Relaxed structures: Sc2PtPd

One point defect at a time was put into Sc2PtPd: Pd vacancy; Pd-on-Pt antisite. The perfect cell has 32 atoms. Its lattice was held, and the atoms relaxed.

Sc2PtPd (P4/mmm), relaxed in r2SCAN:
{"group": "P4/mmm", "cell": {"a": 4.646, "c": 3.289}, "sites": [["Pd", "1a", 0, 0, 0], ["Pt", "1c", 0.5, 0.5, 0], ["Sc", "2e", 0, 0.5, 0.5]]}

Sc2PtPd (P4/mmm), relaxed in PBEsol:
{"group": "P4/mmm", "cell": {"a": 4.611, "c": 3.262}, "sites": [["Pd", "1a", 0, 0, 0], ["Pt", "1c", 0.5, 0.5, 0], ["Sc", "2e", 0, 0.5, 0.5]]}

Sc2PtPd (P4/mmm), relaxed in r2SCAN+SOC:
{"group": "P4/mmm", "cell": {"a": 4.643, "c": 3.288}, "sites": [["Pd", "1a", 0, 0, 0], ["Pt", "1c", 0.5, 0.5, 0], ["Sc", "2e", 0, 0.5, 0.5]]}

A neutral Pd vacancy in Sc2PtPd (P4/mmm), 32-atom cell, relaxed in r2SCAN:
{"group": "I4/mmm", "cell": {"a": 9.293, "c": 13.154}, "sites": [["Pd", "2b", 0, 0, 0.5], ["Pd", "4c", 0, 0.5, 0], ["Pd", "4d", 0, 0.5, 0.25], ["Pd", "4e", 0, 0, 0.2519], ["Pt", "8f", 0.25, 0.25, 0.25], ["Pt", "8h", 0.2493, 0.2493, 0.5], ["Sc", "16n", 0, 0.2463, 0.123], ["Sc", "16n", 0, 0.2516, 0.374]]}

A neutral Pd vacancy in Sc2PtPd (P4/mmm), 32-atom cell, relaxed in PBEsol:
{"group": "I4/mmm", "cell": {"a": 9.222, "c": 13.046}, "sites": [["Pd", "2b", 0, 0, 0.5], ["Pd", "4c", 0, 0.5, 0], ["Pd", "4d", 0, 0.5, 0.25], ["Pd", "4e", 0, 0, 0.2528], ["Pt", "8f", 0.25, 0.25, 0.25], ["Pt", "8h", 0.2484, 0.2484, 0.5], ["Sc", "16n", 0, 0.246, 0.1229], ["Sc", "16n", 0, 0.2517, 0.374]]}

A neutral Pd vacancy in Sc2PtPd (P4/mmm), 32-atom cell, relaxed in r2SCAN+SOC:
{"group": "I4/mmm", "cell": {"a": 9.286, "c": 13.152}, "sites": [["Pd", "2b", 0, 0, 0.5], ["Pd", "4c", 0, 0.5, 0], ["Pd", "4d", 0, 0.5, 0.25], ["Pd", "4e", 0, 0, 0.2519], ["Pt", "8f", 0.25, 0.25, 0.25], ["Pt", "8h", 0.249, 0.249, 0.5], ["Sc", "16n", 0, 0.2463, 0.1231], ["Sc", "16n", 0, 0.2517, 0.374]]}

A neutral Pd-on-Pt antisite in Sc2PtPd (P4/mmm), 32-atom cell, relaxed in r2SCAN:
{"group": "I4/mmm", "cell": {"a": 9.293, "c": 13.154}, "sites": [["Pd", "2b", 0, 0, 0.5], ["Pd", "8f", 0.25, 0.25, 0.25], ["Pd", "8h", 0.2488, 0.2488, 0.5], ["Pt", "2a", 0, 0, 0], ["Pt", "4c", 0, 0.5, 0], ["Pt", "4d", 0, 0.5, 0.25], ["Pt", "4e", 0, 0, 0.2516], ["Sc", "16n", 0, 0.2497, 0.1248], ["Sc", "16n", 0, 0.2511, 0.3744]]}

A neutral Pd-on-Pt antisite in Sc2PtPd (P4/mmm), 32-atom cell, relaxed in PBEsol:
{"group": "I4/mmm", "cell": {"a": 9.222, "c": 13.046}, "sites": [["Pd", "2b", 0, 0, 0.5], ["Pd", "8f", 0.25, 0.25, 0.25], ["Pd", "8h", 0.2491, 0.2491, 0.5], ["Pt", "2a", 0, 0, 0], ["Pt", "4c", 0, 0.5, 0], ["Pt", "4d", 0, 0.5, 0.25], ["Pt", "4e", 0, 0, 0.2512], ["Sc", "16n", 0, 0.2498, 0.1248], ["Sc", "16n", 0, 0.2509, 0.3745]]}

A neutral Pd-on-Pt antisite in Sc2PtPd (P4/mmm), 32-atom cell, relaxed in r2SCAN+SOC:
{"group": "I4/mmm", "cell": {"a": 9.286, "c": 13.152}, "sites": [["Pd", "2b", 0, 0, 0.5], ["Pd", "8f", 0.25, 0.25, 0.25], ["Pd", "8h", 0.2491, 0.2491, 0.5], ["Pt", "2a", 0, 0, 0], ["Pt", "4c", 0, 0.5, 0], ["Pt", "4d", 0, 0.5, 0.25], ["Pt", "4e", 0, 0, 0.2514], ["Sc", "16n", 0, 0.2497, 0.1248], ["Sc", "16n", 0, 0.2512, 0.3744]]}
